Relaxed structures: Mg2Zn2Al

Films of Mg2Zn2Al with (100) faces were cut to different thicknesses. Each has the bulk's composition, and bare surfaces. Indices refer to the conventional cell of the ordered crystal (P4/mbm). The in-plane lattice was held at the bulk's, and all atoms relaxed.

Mg2Zn2Al (P4/mbm), relaxed in PBEsol (our DFT code):
{"group": "P4/mbm", "cell": {"a": 6.594, "c": 4.132}, "sites": [["Al", "2b", 0, 0, 0.5], ["Mg", "4g", 0.1695, 0.6695, 0], ["Zn", "4h", 0.1326, 0.3674, 0.5]]}

Mg2Zn2Al (P4/mbm), relaxed in N12 (VASP):
{"group": "P4/mbm", "cell": {"a": 6.571, "c": 4.125}, "sites": [["Al", "2b", 0, 0, 0.5], ["Mg", "4g", 0.1704, 0.6704, 0], ["Zn", "4h", 0.1332, 0.3668, 0.5]]}

Mg2Zn2Al (P4/mbm), relaxed in LDA (CP2K):
{"group": "P4/mbm", "cell": {"a": 6.549, "c": 4.124}, "sites": [["Al", "2b", 0, 0, 0.5], ["Mg", "4g", 0.1701, 0.6701, 0], ["Zn", "4h", 0.133, 0.367, 0.5]]}

The (100) surface of Mg2Zn2Al (P4/mbm), 6.6 Å film, relaxed in r2SCAN (our DFT code):
10
Lattice="6.6028 0 0 0 4.1461 0 0 0 18.5321" pbc="T T F"
Mg 5.408 0 6.684
Zn 0.967 2.073 6.754
Al 3.285 2.073 7.674
Zn 5.719 2.073 8.417
Mg 1.128 0 8.775
Mg 4.429 0 9.757
Zn 2.417 2.073 10.115
Al 6.587 2.073 10.858
Mg 2.106 0 11.848
Zn 4.269 2.073 11.778

The (100) surface of Mg2Zn2Al (P4/mbm), 6.6 Å film, relaxed in PBEsol (our DFT code):
10
Lattice="6.5938 0 0 0 4.132 0 0 0 18.5321" pbc="T T F"
Mg 5.388 0 6.676
Zn 0.955 2.066 6.75
Al 3.287 2.066 7.657
Zn 5.715 2.066 8.434
Mg 1.14 0 8.755
Mg 4.437 0 9.777
Zn 2.418 2.066 10.098
Al 6.584 2.066 10.875
Zn 4.252 2.066 11.782
Mg 2.091 0 11.857

The (100) surface of Mg2Zn2Al (P4/mbm), 6.6 Å film, relaxed in N12 (VASP):
10
Lattice="6.5704 0 0 0 4.1258 0 0 0 18.5321" pbc="T T F"
Mg 5.275 0 6.712
Zn 0.958 2.063 6.682
Al 3.289 2.063 7.678
Zn 5.722 2.063 8.441
Mg 1.182 0 8.713
Mg 4.467 0 9.819
Zn 2.437 2.063 10.091
Al 0.004 2.063 10.854
Mg 1.99 0 11.82
Zn 4.243 2.063 11.85

The (100) surface of Mg2Zn2Al (P4/mbm), 9.9 Å film, relaxed in r2SCAN (our DFT code):
15
Lattice="6.6028 0 0 0 4.1461 0 0 0 21.829" pbc="T T F"
Mg 5.368 0 6.768
Zn 0.977 2.073 6.802
Al 3.323 2.073 7.62
Zn 5.731 2.073 8.461
Mg 1.151 0 8.766
Mg 4.413 0 9.804
Zn 2.412 2.073 10.048
Al 0 2.073 10.914
Zn 4.191 2.073 11.781
Mg 2.19 0 12.025
Mg 5.452 0 13.063
Zn 0.871 2.073 13.368
Al 3.28 2.073 14.209
Zn 5.626 2.073 15.027
Mg 1.235 0 15.061

The (100) surface of Mg2Zn2Al (P4/mbm), 9.9 Å film, relaxed in PBEsol (our DFT code):
15
Lattice="6.5938 0 0 0 4.132 0 0 0 21.829" pbc="T T F"
Mg 5.342 0 6.746
Zn 0.952 2.066 6.78
Al 3.306 2.066 7.61
Zn 5.717 2.066 8.466
Mg 1.152 0 8.748
Mg 4.414 0 9.81
Zn 2.414 2.066 10.042
Al 0 2.066 10.914
Zn 4.179 2.066 11.787
Mg 2.18 0 12.019
Mg 5.442 0 13.081
Zn 0.877 2.066 13.363
Al 3.288 2.066 14.219
Zn 5.642 2.066 15.049
Mg 1.251 0 15.083

The (100) surface of Mg2Zn2Al (P4/mbm), 9.9 Å film, relaxed in N12 (VASP):
15
Lattice="6.5704 0 0 0 4.1258 0 0 0 21.829" pbc="T T F"
Zn 0.931 2.063 6.694
Mg 5.218 0 6.766
Al 3.273 2.063 7.633
Zn 5.699 2.063 8.471
Mg 1.157 0 8.728
Mg 4.421 0 9.833
Zn 2.401 2.063 10.039
Al 0 2.063 10.914
Zn 4.169 2.063 11.79
Mg 2.15 0 11.996
Mg 5.414 0 13.101
Zn 0.871 2.063 13.358
Al 3.297 2.063 14.196
Mg 1.352 0 15.063
Zn 5.639 2.063 15.135

The (100) surface of Mg2Zn2Al (P4/mbm), 13.2 Å film, relaxed in r2SCAN (our DFT code):
20
Lattice="6.6028 0 0 0 4.1461 0 0 0 25.1258" pbc="T T F"
Mg 5.373 0 6.715
Zn 0.964 2.073 6.762
Al 3.322 2.073 7.609
Zn 5.724 2.073 8.451
Mg 1.136 0 8.772
Mg 4.41 0 9.792
Zn 2.415 2.073 10.052
Al 6.602 2.073 10.907
Zn 4.19 2.073 11.77
Mg 2.18 0 12.032
Mg 5.481 0 13.094
Zn 0.888 2.073 13.356
Al 3.301 2.073 14.219
Zn 5.717 2.073 15.074
Mg 1.109 0 15.334
Mg 4.438 0 16.354
Zn 2.422 2.073 16.675
Al 0.02 2.073 17.516
Mg 2.072 0 18.411
Zn 4.265 2.073 18.364

The (100) surface of Mg2Zn2Al (P4/mbm), 13.2 Å film, relaxed in PBEsol (our DFT code):
20
Lattice="6.5938 0 0 0 4.132 0 0 0 25.1258" pbc="T T F"
Mg 5.354 0 6.68
Zn 0.939 2.066 6.722
Al 3.309 2.066 7.577
Zn 5.717 2.066 8.455
Mg 1.138 0 8.749
Mg 4.417 0 9.792
Zn 2.426 2.066 10.032
Al 0.011 2.066 10.912
Zn 4.183 2.066 11.765
Mg 2.177 0 12.028
Mg 5.474 0 13.098
Zn 0.886 2.066 13.36
Al 3.308 2.066 14.214
Zn 5.723 2.066 15.094
Mg 1.12 0 15.334
Mg 4.435 0 16.377
Zn 2.42 2.066 16.671
Al 0.012 2.066 17.548
Mg 2.057 0 18.446
Zn 4.236 2.066 18.404

The (100) surface of Mg2Zn2Al (P4/mbm), 13.2 Å film, relaxed in N12 (VASP):
20
Lattice="6.5704 0 0 0 4.1258 0 0 0 25.1258" pbc="T T F"
Zn 0.932 2.063 6.639
Mg 5.239 0 6.716
Al 3.291 2.063 7.613
Zn 5.713 2.063 8.467
Mg 1.163 0 8.737
Mg 4.434 0 9.823
Zn 2.424 2.063 10.038
Al 0.021 2.063 10.914
Zn 4.18 2.063 11.78
Mg 2.169 0 12.03
Mg 5.454 0 13.096
Zn 0.894 2.063 13.345
Al 3.306 2.063 14.212
Zn 5.71 2.063 15.088
Mg 1.149 0 15.302
Mg 4.448 0 16.389
Zn 2.428 2.063 16.659
Al 0.006 2.063 17.513
Mg 1.954 0 18.41
Zn 4.217 2.063 18.486

The (100) surface of Mg2Zn2Al (P4/mbm), 16.5 Å film, relaxed in r2SCAN (our DFT code):
25
Lattice="6.6028 0 0 0 4.1461 0 0 0 28.4227" pbc="T T F"
Mg 5.36 0 6.721
Zn 0.972 2.073 6.771
Al 3.326 2.073 7.591
Zn 5.73 2.073 8.453
Mg 1.145 0 8.771
Mg 4.406 0 9.798
Zn 2.43 2.073 10.035
Al 0.005 2.073 10.905
Zn 4.189 2.073 11.782
Mg 2.177 0 12.029
Mg 5.489 0 13.096
Zn 0.887 2.073 13.351
Al 3.301 2.073 14.211
Zn 5.715 2.073 15.072
Mg 1.114 0 15.326
Mg 4.426 0 16.394
Zn 2.413 2.073 16.641
Al 6.598 2.073 17.518
Zn 4.173 2.073 18.388
Mg 2.196 0 18.625
Mg 5.458 0 19.651
Zn 0.873 2.073 19.969
Al 3.277 2.073 20.831
Mg 1.243 0 21.702
Zn 5.631 2.073 21.651

The (100) surface of Mg2Zn2Al (P4/mbm), 16.5 Å film, relaxed in PBEsol (our DFT code):
25
Lattice="6.5938 0 0 0 4.132 0 0 0 28.4227" pbc="T T F"
Mg 5.349 0 6.697
Zn 0.954 2.066 6.753
Al 3.317 2.066 7.582
Zn 5.724 2.066 8.462
Mg 1.152 0 8.759
Mg 4.416 0 9.804
Zn 2.44 2.066 10.031
Al 0.016 2.066 10.904
Zn 4.189 2.066 11.783
Mg 2.179 0 12.033
Mg 5.479 0 13.098
Zn 0.883 2.066 13.35
Al 3.297 2.066 14.211
Zn 5.711 2.066 15.073
Mg 1.115 0 15.324
Mg 4.415 0 16.39
Zn 2.405 2.066 16.64
Al 6.578 2.066 17.518
Zn 4.154 2.066 18.391
Mg 2.178 0 18.618
Mg 5.442 0 19.664
Zn 0.87 2.066 19.961
Al 3.276 2.066 20.841
Mg 1.245 0 21.725
Zn 5.64 2.066 21.669

The (100) surface of Mg2Zn2Al (P4/mbm), 16.5 Å film, relaxed in N12 (VASP):
25
Lattice="6.5704 0 0 0 4.1258 0 0 0 28.4227" pbc="T T F"
Mg 5.223 0 6.733
Zn 0.934 2.063 6.678
Al 3.285 2.063 7.619
Zn 5.707 2.063 8.479
Mg 1.157 0 8.755
Mg 4.415 0 9.836
Zn 2.422 2.063 10.039
Al 0.013 2.063 10.913
Zn 4.172 2.063 11.795
Mg 2.158 0 12.041
Mg 5.448 0 13.099
Zn 0.88 2.063 13.344
Al 3.285 2.063 14.211
Zn 5.69 2.063 15.079
Mg 1.122 0 15.324
Mg 4.412 0 16.382
Zn 2.398 2.063 16.628
Al 6.558 2.063 17.51
Zn 4.148 2.063 18.383
Mg 2.155 0 18.587
Mg 5.413 0 19.668
Zn 0.864 2.063 19.943
Al 3.286 2.063 20.804
Mg 1.348 0 21.69
Zn 5.637 2.063 21.745
